Relaxed structures: HfZrTi2N4

Biaxial strain was applied to HfZrTi2N4 in the (010) plane. Positive strain is tensile. Indices refer to the conventional cell of the ordered crystal (Pmmm). On the tetragonal axes of the simpler crystal in which Zr and Hf aren't told apart, (010) is of the type {001}. The atoms and the rest of the lattice relaxed, so that the only stress is the imposed one.

HfZrTi2N4 (Pmmm), -0.8% biaxial strain in the (010) plane, relaxed in PBE (VASP):
{"group": "Pmmm", "cell": {"a": 3.111, "b": 4.442, "c": 6.228}, "sites": [["Hf", "1a", 0, 0, 0], ["N", "1e", 0, 0.5, 0], ["N", "1g", 0, 0.5, 0.5], ["N", "2s", 0.5, 0, 0.2447], ["Ti", "2t", 0.5, 0.5, 0.2546], ["Zr", "1c", 0, 0, 0.5]]}

HfZrTi2N4 (Pmmm), +0.8% biaxial strain in the (010) plane, relaxed in PBE (VASP):
{"group": "Pmmm", "cell": {"a": 3.161, "b": 4.415, "c": 6.328}, "sites": [["Hf", "1a", 0, 0, 0], ["N", "1e", 0, 0.5, 0], ["N", "1g", 0, 0.5, 0.5], ["N", "2s", 0.5, 0, 0.244], ["Ti", "2t", 0.5, 0.5, 0.2563], ["Zr", "1c", 0, 0, 0.5]]}

HfZrTi2N4 (Pmmm), +1.6% biaxial strain in the (010) plane, relaxed in PBE (VASP):
{"group": "Pmmm", "cell": {"a": 3.186, "b": 4.402, "c": 6.378}, "sites": [["Hf", "1a", 0, 0, 0], ["N", "1e", 0, 0.5, 0], ["N", "1g", 0, 0.5, 0.5], ["N", "2s", 0.5, 0, 0.2437], ["Ti", "2t", 0.5, 0.5, 0.2574], ["Zr", "1c", 0, 0, 0.5]]}

HfZrTi2N4 (Pmmm), +1.6% biaxial strain in the (010) plane, other dimensions held, relaxed in PBE (VASP):
{"group": "Pmmm", "cell": {"a": 3.186, "b": 4.428, "c": 6.378}, "sites": [["Hf", "1a", 0, 0, 0], ["N", "1e", 0, 0.5, 0], ["N", "1g", 0, 0.5, 0.5], ["N", "2s", 0.5, 0, 0.2437], ["Ti", "2t", 0.5, 0.5, 0.2574], ["Zr", "1c", 0, 0, 0.5]]}
